Crystal record: W3Al4 (I4/mmm)

W3Al4 was modelled from W3Si4 (I4/mmm) by replacing Si by Al.

Method
We optimised the atoms and lattice with plane-wave PBEsol in our DFT code, keeping the symmetry. For comparison we relaxed it with the hybrid HSE06 (our DFT code), the machine-learned potential SevenNet-0 and r2SCAN (our DFT code).

Computing times, on virtual CPUs of a shared AMD EPYC server
Method | k-points | One run
PBEsol (our DFT code) | 11×11×11 | 39 s on 1 CPU
r2SCAN (our DFT code) | 11×11×11 | 33 s on 1 CPU
TM (VASP) | 11×11×11 | not given
HSE06 (our DFT code) | 10×10×10 | 34 s on 12 CPUs
SevenNet-0 | n/a | under 1 s on 1 CPU
One run is the wall time to compute the 7-atom cell from scratch, at fixed geometry with those k-points, plus any analysis of its bands, orbitals and charges, which differs between methods.

A machine-learned potential finds that this structure, once disturbed, distorts and gains at least 19 meV per atom. HSE06 tends to make a metal's bands too wide and its moments too large, so a GGA is often nearer to measurement. The density of states is a broadened average over interpolated bands, and can be 20% or more from the value at the Fermi level itself.

Properties
Property | PBEsol | HSE06 | SevenNet-0 | r2SCAN
Formation energy (eV/atom) | −0.035 | −0.035 | −0.157 | −0.051
Volume per atom (Å³) | 15.17 | 15.26 | 15.23 | 15.27
Bulk modulus (GPa) | 176 | n/a | 135 | 180
Density of states at E_F (states/eV per atom) | 0.66 | 0.43 | n/a | 0.59
Shear modulus (GPa) | 81 | n/a | 23 | 89
Highest phonon at Γ (cm⁻¹) | 349 | n/a | 281 | 358

It has no band gap in PBEsol, and the states at the Fermi level are mainly W d. It has none in HSE06 either.

Stability
At 0 K, PBEsol finds no imaginary vibration at the zone centre.

Structure
data_W3Al4
_symmetry_space_group_name_H-M 'I4/mmm'
_symmetry_Int_Tables_number 139
_cell_length_a 3.217
_cell_length_b 3.217
_cell_length_c 20.521
_cell_angle_alpha 90
_cell_angle_beta 90
_cell_angle_gamma 90
loop_
_atom_site_label
_atom_site_fract_x
_atom_site_fract_y
_atom_site_fract_z
Al1 0 0 0.1435
Al2 0 0 0.4306
W1 0 0 0
W2 0 0 0.2837